Relaxed structures: Sc5Al3N8

In Sc5Al3N8, one Al atom in 6 (site 1 of 2) was replaced by Zn, Ge or Hg. All runs used one cell of 32 atoms, in which the atoms and the lattice relaxed.

Sc5Al3N8 (P2/m), relaxed in r2SCAN:
{"group": "P2/m", "cell": {"a": 6.127, "b": 3.075, "c": 8.707, "beta": 90.23}, "sites": [["Al", "1d", 0.5, 0, 0], ["Al", "2n", 0.2519, 0.5, 0.2437], ["N", "2m", 0.0116, 0, 0.2473], ["N", "2m", 0.4845, 0, 0.2401], ["N", "2n", 0.2516, 0.5, 0.4962], ["N", "2n", 0.2645, 0.5, 0.0062], ["Sc", "1a", 0, 0, 0], ["Sc", "1c", 0, 0, 0.5], ["Sc", "1g", 0.5, 0, 0.5], ["Sc", "2n", 0.2554, 0.5, 0.7549]]}

Sc5Al3N8 (P2/m), relaxed in PBEsol:
{"group": "P2/m", "cell": {"a": 6.098, "b": 3.064, "c": 8.673, "beta": 90.3}, "sites": [["Al", "1d", 0.5, 0, 0], ["Al", "2n", 0.2511, 0.5, 0.2449], ["N", "2m", 0.0102, 0, 0.2477], ["N", "2m", 0.4849, 0, 0.2411], ["N", "2n", 0.2514, 0.5, 0.4966], ["N", "2n", 0.2635, 0.5, 0.0059], ["Sc", "1a", 0, 0, 0], ["Sc", "1c", 0, 0, 0.5], ["Sc", "1g", 0.5, 0, 0.5], ["Sc", "2n", 0.2555, 0.5, 0.7546]]}

Sc5Al3N8 (P2/m), relaxed in r2SCAN+rVV10:
{"group": "P2/m", "cell": {"a": 6.117, "b": 3.07, "c": 8.692, "beta": 90.23}, "sites": [["Al", "1d", 0.5, 0, 0], ["Al", "2n", 0.2518, 0.5, 0.244], ["N", "2m", 0.0115, 0, 0.2474], ["N", "2m", 0.4846, 0, 0.2403], ["N", "2n", 0.2515, 0.5, 0.496], ["N", "2n", 0.2644, 0.5, 0.0062], ["Sc", "1a", 0, 0, 0], ["Sc", "1c", 0, 0, 0.5], ["Sc", "1g", 0.5, 0, 0.5], ["Sc", "2n", 0.2554, 0.5, 0.7548]]}

Zn substituting for Al (site 1 of 2) in Sc5Al3N8 (P2/m), 1 in 6, relaxed in r2SCAN:
32
Lattice="0 -6.1714 0 6.1352 -3.0857 0.028 0.0397 3.0857 8.7599" pbc="T T T"
Al 3.077 -6.173 0.025
Al 3.077 -3.084 0.025
N 4.507 -7.714 0.084
N 4.532 -4.629 0.082
N 1.634 -1.543 0.051
Al 4.605 -7.714 2.149
N 3.182 -6.171 2.121
Sc 1.58 -4.629 2.148
N 3.182 -3.087 2.121
N 6.065 -6.169 2.19
Al 4.605 -4.629 2.155
N 6.065 -3.088 2.19
Sc 1.581 -1.543 2.169
N 1.556 -4.629 4.291
Sc 6.153 -6.173 4.411
N 4.597 -4.629 4.352
Sc 3.082 -3.09 4.403
Sc 6.153 -3.084 4.411
N 1.56 -1.543 4.431
N 4.616 -1.543 4.36
Sc 3.082 0.005 4.403
N 0.038 -3.007 6.588
Al 1.578 -1.543 6.634
Sc 4.637 -1.543 6.64
N 0.038 -0.079 6.588
Zn 1.556 1.543 6.61
Sc 4.544 -4.629 6.651
N 3.04 -3.014 6.677
N 3.04 -0.071 6.677
N 1.667 -1.543 8.71
Sc 0.064 -3.093 8.75
Sc 0.064 0.007 8.75

Zn substituting for Al (site 1 of 2) in Sc5Al3N8 (P2/m), 1 in 6, relaxed in PBEsol:
32
Lattice="0 -6.1482 0 6.1033 -3.0741 0.033 0.0466 3.0741 8.7209" pbc="T T T"
Al 3.062 -6.149 0.026
Al 3.062 -3.073 0.026
N 4.491 -7.685 0.084
N 4.515 -4.611 0.081
N 1.62 -1.537 0.052
N 3.165 -6.148 2.122
Sc 1.574 -4.611 2.14
N 3.165 -3.075 2.122
Al 4.588 -7.685 2.154
N 6.044 -6.146 2.189
Al 4.588 -4.611 2.16
N 6.044 -3.076 2.189
Sc 1.575 -1.537 2.165
N 1.551 -4.611 4.27
N 4.577 -4.611 4.34
N 4.598 -1.537 4.347
Sc 6.125 -6.151 4.397
Sc 3.069 -3.079 4.388
Sc 6.125 -3.072 4.397
N 1.554 -1.537 4.41
Sc 3.069 0.005 4.388
Sc 4.522 -4.611 6.624
N 0.035 -2.995 6.555
N 3.03 -3.003 6.642
Al 1.568 -1.537 6.595
Sc 4.62 -1.537 6.611
N 0.035 -0.079 6.555
N 3.03 -0.071 6.642
Zn 1.547 1.537 6.573
Sc 0.073 -3.082 8.71
N 1.661 -1.537 8.675
Sc 0.073 0.008 8.71

Zn substituting for Al (site 1 of 2) in Sc5Al3N8 (P2/m), 1 in 6, relaxed in r2SCAN+rVV10:
32
Lattice="0 -6.1615 0 6.1244 -3.0807 0.0284 0.0403 3.0807 8.7415" pbc="T T T"
Al 3.071 -6.163 0.024
Al 3.071 -3.079 0.024
N 1.631 -1.54 0.049
N 4.5 -7.702 0.084
N 4.524 -4.621 0.082
Al 4.597 -7.702 2.148
N 3.176 -6.161 2.118
Sc 1.577 -4.621 2.144
N 3.176 -3.081 2.118
N 6.055 -6.159 2.188
Al 4.597 -4.621 2.154
N 6.055 -3.083 2.188
Sc 1.578 -1.54 2.166
N 1.554 -4.621 4.285
N 4.59 -4.621 4.343
Sc 6.143 -6.163 4.402
Sc 3.077 -3.086 4.394
Sc 6.143 -3.079 4.402
N 1.558 -1.54 4.423
N 4.609 -1.54 4.35
Sc 3.077 0.005 4.394
Sc 4.536 -4.621 6.636
N 0.039 -3.003 6.573
Al 1.575 -1.54 6.617
Sc 4.631 -1.54 6.625
N 0.039 -0.078 6.573
Zn 1.553 1.54 6.593
N 3.035 -3.01 6.662
N 3.035 -0.071 6.662
Sc 0.065 -3.088 8.732
N 1.665 -1.54 8.692
Sc 0.065 0.007 8.732

Ge substituting for Al (site 1 of 2) in Sc5Al3N8 (P2/m), 1 in 6, relaxed in r2SCAN:
32
Lattice="0 -6.1439 0 6.1342 -3.072 0.0034 0.0047 3.072 8.7118" pbc="T T T"
Sc 6.118 -6.152 0.022
Al 3.076 -6.131 0.024
Al 3.076 -3.085 0.024
Sc 6.118 -3.064 0.022
N 4.508 -7.68 0.054
N 4.502 -4.608 0.052
Al 4.585 -7.68 2.131
N 3.163 -6.145 2.086
Sc 1.558 -4.608 2.136
Al 4.587 -4.608 2.132
N 3.163 -3.071 2.086
N 6.057 -6.143 2.158
N 6.057 -3.072 2.158
Sc 1.557 -1.536 2.152
Sc 3.077 -6.15 4.334
Sc 6.133 -6.138 4.343
N 4.594 -4.608 4.322
Sc 3.077 -3.066 4.334
Sc 6.133 -3.078 4.343
N 4.594 -1.536 4.319
N 1.549 -4.608 4.43
N 1.548 -1.536 4.4
Sc 4.587 -4.608 6.564
N 0.095 -3.079 6.558
N 2.963 -3.079 6.631
Al 1.549 -1.536 6.588
Sc 4.575 -1.536 6.563
N 0.095 0.007 6.558
N 2.963 0.007 6.631
Ge 1.555 1.536 6.584
N 1.639 1.536 8.631
N 1.63 -1.536 8.656

Ge substituting for Al (site 1 of 2) in Sc5Al3N8 (P2/m), 1 in 6, relaxed in PBEsol:
32
Lattice="0 -6.1215 0 6.1033 -3.0608 0.0073 0.0103 3.0608 8.6798" pbc="T T T"
Al 3.06 -6.109 0.026
Sc 6.086 -6.13 0.026
Al 3.06 -3.073 0.026
Sc 6.086 -3.052 0.026
N 4.49 -7.652 0.053
N 4.485 -4.591 0.051
Al 4.569 -7.652 2.135
N 3.146 -6.122 2.088
Sc 1.552 -4.591 2.132
Al 4.57 -4.591 2.136
N 3.146 -3.06 2.088
Sc 1.551 -1.53 2.145
N 6.035 -6.121 2.157
N 6.035 -3.061 2.157
Sc 3.065 -6.128 4.319
Sc 6.105 -6.116 4.331
N 4.576 -4.591 4.313
Sc 3.065 -3.055 4.319
Sc 6.105 -3.066 4.331
N 4.575 -1.53 4.311
N 1.543 -4.591 4.406
N 1.542 -1.53 4.381
Sc 4.571 -4.591 6.54
N 0.09 -3.068 6.532
Sc 4.552 -1.53 6.54
N 0.09 0.007 6.532
N 2.955 -3.068 6.601
Al 1.541 -1.53 6.556
N 2.955 0.007 6.601
Ge 1.546 1.53 6.555
N 1.621 -1.53 8.628
N 1.632 1.53 8.605

Ge substituting for Al (site 1 of 2) in Sc5Al3N8 (P2/m), 1 in 6, relaxed in r2SCAN+rVV10:
32
Lattice="0 -6.1338 0 6.1234 -3.0669 0.0037 0.0052 3.0669 8.6952" pbc="T T T"
Al 3.071 -6.121 0.024
Sc 6.108 -6.142 0.022
Al 3.071 -3.079 0.024
Sc 6.108 -3.059 0.022
N 4.5 -7.667 0.054
N 4.495 -4.6 0.052
Al 4.578 -7.667 2.129
N 3.158 -6.134 2.083
Sc 1.556 -4.6 2.133
Al 4.58 -4.6 2.13
N 3.158 -3.066 2.083
Sc 1.554 -1.533 2.148
N 6.047 -6.133 2.155
N 6.047 -3.067 2.155
Sc 3.072 -6.14 4.326
Sc 6.122 -6.128 4.336
N 4.586 -4.6 4.313
Sc 3.072 -3.061 4.326
Sc 6.122 -3.072 4.336
N 4.587 -1.533 4.311
N 1.546 -4.6 4.422
N 1.545 -1.533 4.394
N 0.095 -3.073 6.545
N 0.095 0.007 6.545
Sc 4.58 -4.6 6.551
N 2.958 -3.074 6.618
Al 1.546 -1.533 6.573
Sc 4.567 -1.533 6.55
N 2.958 0.007 6.618
Ge 1.552 1.533 6.57
N 1.627 -1.533 8.639
N 1.637 1.533 8.615

Hg substituting for Al (site 1 of 2) in Sc5Al3N8 (P2/m), 1 in 6, spin-polarized, relaxed in r2SCAN:
32
Lattice="0 -6.1925 0 6.1388 -3.0963 0.0241 0.0334 3.0963 8.9262" pbc="T T T"
Sc 0.026 -3.087 0.019
Sc 0.026 -0.01 0.019
N 4.508 -7.741 0.082
Al 3.095 -6.195 0.083
N 4.541 -4.644 0.078
Al 3.095 -3.094 0.083
N 1.649 -1.548 0.171
Al 4.61 -7.741 2.149
N 3.199 -6.191 2.164
N 6.049 -6.188 2.222
Sc 1.576 -4.644 2.168
Al 4.611 -4.644 2.169
N 3.199 -3.098 2.164
N 6.049 -3.101 2.222
Sc 1.566 -1.548 2.229
N 1.555 -4.644 4.234
Sc 3.093 -6.191 4.423
Sc 3.093 -3.098 4.423
Sc 6.145 -6.19 4.454
N 4.592 -4.644 4.461
Sc 6.145 -3.099 4.454
N 1.562 -1.548 4.519
N 4.626 -1.548 4.485
N 6.145 -6.064 6.747
N 6.145 -3.225 6.747
Hg 1.524 1.548 6.669
Sc 4.532 -4.644 6.776
N 3.056 -2.988 6.824
Al 1.575 -1.548 6.782
Sc 4.628 -1.548 6.753
N 3.056 -0.108 6.824
N 1.662 -1.548 8.881

Hg substituting for Al (site 1 of 2) in Sc5Al3N8 (P2/m), 1 in 6, spin-polarized, relaxed in PBEsol:
32
Lattice="0 -6.1853 0 6.1275 -3.0926 0.0294 0.0413 3.0926 8.8225" pbc="T T T"
Sc 0.02 -6.19 0.01
Sc 0.02 -3.088 0.01
N 4.506 -7.732 0.089
Al 3.094 -6.179 0.072
N 4.547 -4.639 0.084
Al 3.094 -3.099 0.072
N 1.644 -1.546 0.144
N 3.184 -6.184 2.149
Sc 1.576 -4.639 2.143
N 3.184 -3.094 2.149
Al 4.607 -7.732 2.16
N 6.057 -6.181 2.208
Al 4.609 -4.639 2.178
N 6.057 -3.097 2.208
Sc 1.568 -1.546 2.208
N 1.557 -4.639 4.208
Sc 3.089 -6.186 4.39
Sc 6.138 -6.18 4.418
N 4.585 -4.639 4.388
Sc 3.089 -3.092 4.39
Sc 6.138 -3.098 4.418
N 4.625 -1.546 4.414
N 1.562 -1.546 4.463
Hg 1.517 1.546 6.584
N 6.12 -6.035 6.668
Sc 4.505 -4.639 6.705
N 6.12 -3.243 6.668
N 3.069 -2.966 6.739
Al 1.575 -1.546 6.689
Sc 4.644 -1.546 6.677
N 3.069 -0.127 6.739
N 1.663 -1.546 8.781

Hg substituting for Al (site 1 of 2) in Sc5Al3N8 (P2/m), 1 in 6, spin-polarized, relaxed in r2SCAN+rVV10:
32
Lattice="0 -6.1846 0 6.1299 -3.0923 0.0246 0.0342 3.0923 8.8983" pbc="T T T"
Sc 0.026 -3.083 0.017
Sc 0.026 -0.009 0.017
N 4.503 -7.731 0.082
Al 3.091 -6.187 0.081
N 4.535 -4.638 0.078
Al 3.091 -3.09 0.081
N 1.647 -1.546 0.168
Al 4.604 -7.731 2.151
N 3.194 -6.183 2.159
N 6.043 -6.18 2.217
Sc 1.575 -4.638 2.16
Al 4.605 -4.638 2.169
N 3.194 -3.094 2.159
N 6.043 -3.097 2.217
Sc 1.565 -1.546 2.225
N 1.554 -4.638 4.223
Sc 3.088 -6.183 4.413
Sc 6.136 -6.182 4.442
N 4.586 -4.638 4.445
Sc 3.088 -3.094 4.413
Sc 6.136 -3.094 4.442
N 1.56 -1.546 4.512
N 4.619 -1.546 4.466
Hg 1.52 1.546 6.646
N 6.134 -6.056 6.724
N 6.134 -3.221 6.724
Sc 4.623 -1.546 6.732
Sc 4.525 -4.638 6.755
N 3.054 -2.984 6.8
Al 1.572 -1.546 6.753
N 3.054 -0.108 6.8
N 1.66 -1.546 8.85
